Crystal record: PtIrGe2 (P21/m)

PtIrGe2 was derived from PtNiGe2 (P21/m; itself made from NiGe by substitution) by replacing Ni by Ir.

We optimised the atoms and lattice with plane-wave PBEsol in Quantum ESPRESSO, keeping the symmetry. For comparison we relaxed it with the machine-learned potential MACE-MPA-0.

Computing times, on virtual CPUs of a shared server
Method | k-points | One run
PBEsol (Quantum ESPRESSO) | 7×11×7 | 2.6 min on 12 CPUs
r2SCAN (VASP) | 7×11×7 | not given
MACE-MPA-0 | n/a | under 1 s on 1 CPU
One run is the wall time to compute the 8-atom cell from scratch, at fixed geometry with those k-points, plus any analysis of its bands, orbitals and charges, which differs between methods.

The density of states is a broadened average over interpolated bands, and can be 20% or more from the value at the Fermi level itself.

data_PtIrGe2
_symmetry_space_group_name_H-M 'P21/m'
_symmetry_Int_Tables_number 11
_cell_length_a 5.515
_cell_length_b 3.677
_cell_length_c 6.197
_cell_angle_alpha 90
_cell_angle_beta 90.42
_cell_angle_gamma 90
loop_
_atom_site_label
_atom_site_fract_x
_atom_site_fract_y
_atom_site_fract_z
Ir1 0.0003 0.25 0.8011
Ge1 0.6986 0.25 0.0876
Ge2 0.1764 0.25 0.4169
Pt1 0.5017 0.25 0.701

Property | PBEsol | MACE-MPA-0
Formation energy (eV/atom) | −0.469 | −0.428
Volume per atom (Å³) | 15.71 | 16.37
Bulk modulus (GPa) | n/a | 160
Density of states at E_F (states/eV per atom) | 0.16 | n/a

It has no band gap in PBEsol.

At 0 K, MACE-MPA-0 finds no imaginary vibration in a supercell of 64 atoms.